Relaxed structures: Nb2MoO8

In Nb2MoO8, every O atom was replaced by S or Se. Each began in the structure of Nb2MoO8, and the atoms and the lattice relaxed within its symmetry.

Nb2MoS8 (C2/m), unstable to distortion according to a learned potential, relaxed in PBEsol (VASP):
{"group": "C2/m", "cell": {"a": 24.848, "b": 4.644, "c": 4.723, "beta": 90.4}, "sites": [["Mo", "2a", 0, 0, 0], ["Nb", "4i", 0.1857, 0, 0.0583], ["S", "2b", 0, 0.5, 0], ["S", "2c", 0, 0, 0.5], ["S", "4i", 0.0953, 0, 0.0163], ["S", "4i", 0.1887, 0, 0.5318], ["S", "4i", 0.2109, 0.5, 0.983]]}

Nb2MoSe8 (C2/m), unstable to distortion according to a learned potential, relaxed in PBEsol (VASP):
{"group": "C2/m", "cell": {"a": 26.11, "b": 4.905, "c": 4.953, "beta": 90.34}, "sites": [["Mo", "2a", 0, 0, 0], ["Nb", "4i", 0.186, 0, 0.047], ["Se", "2b", 0, 0.5, 0], ["Se", "2c", 0, 0, 0.5], ["Se", "4i", 0.0956, 0, 0.0153], ["Se", "4i", 0.1913, 0, 0.5272], ["Se", "4i", 0.2109, 0.5, 0.9842]]}
